Relaxed structures: MoSSe

One point defect at a time was put into MoSSe: S vacancy; Mo vacancy; S interstitial. The perfect cell has 24 atoms. Its lattice was held, and the atoms relaxed.

A neutral S vacancy in MoSSe (P63mc), 24-atom cell, relaxed in PBE+D3(BJ) (GPAW):
{"group": "P3m1", "cell": {"a": 6.421, "c": 12.356}, "sites": [["Mo", "1a", 0, 0, 0.2456], ["Mo", "1b", "1/3", "2/3", 0.744], ["Mo", "3d", 0.3283, 0.1641, 0.7443], ["Mo", "3d", 0.5, 0, 0.2462], ["S", "1b", "1/3", "2/3", 0.1224], ["S", "3d", 0.0017, 0.5009, 0.6212], ["S", "3d", 0.3336, 0.1668, 0.1221], ["Se", "1a", 0, 0, 0.8814], ["Se", "1b", "1/3", "2/3", 0.3847], ["Se", "3d", 0.3324, 0.1662, 0.3846], ["Se", "3d", 0.5025, 0.0049, 0.8818]]}

A neutral Mo vacancy in MoSSe (P63mc), 24-atom cell, spin-polarized, relaxed in PBE+D3(BJ) (GPAW):
{"group": "P3m1", "cell": {"a": 6.421, "c": 12.356}, "sites": [["Mo", "1b", "1/3", "2/3", 0.7478], ["Mo", "3d", 0.3335, 0.1667, 0.7465], ["Mo", "3d", 0.5025, 0.0051, 0.2385], ["S", "1a", 0, 0, 0.6226], ["S", "1b", "1/3", "2/3", 0.1172], ["S", "3d", 0.0013, 0.5007, 0.623], ["S", "3d", 0.322, 0.161, 0.1254], ["Se", "1a", 0, 0, 0.8847], ["Se", "1b", "1/3", "2/3", 0.3764], ["Se", "3d", 0.3369, 0.1685, 0.383], ["Se", "3d", 0.5007, 0.0014, 0.8856]]}

A neutral S interstitial in MoSSe (P63mc), 24-atom cell, relaxed in PBE+D3(BJ) (GPAW):
25
Lattice="6.4207 0 0 -3.2103 5.5605 0 0 0 12.3561" pbc="T T T"
S 3.193 0.348 0.132
S -0.018 0.967 1.75
S -1.631 3.781 1.747
S 1.596 3.781 1.747
S 3.193 0.987 1.981
Mo 1.541 0.031 3.335
Mo 4.844 0.031 3.335
Mo -0.018 2.834 3.268
Mo 3.193 2.89 3.312
Se -0.018 1.001 5.009
Se 3.193 0.983 4.972
Se -1.607 3.744 4.998
Se 1.572 3.744 4.998
S 1.626 1.798 7.436
S 4.76 1.798 7.436
S -0.018 4.616 7.433
S 3.193 4.586 7.46
Mo -0.018 2.703 8.863
Mo 3.193 2.74 8.984
Mo -1.638 5.521 8.956
Mo 1.603 5.521 8.956
Se -0.018 4.49 10.532
Se 1.545 1.823 10.654
Se 4.84 1.823 10.654
Se 3.193 4.598 10.709
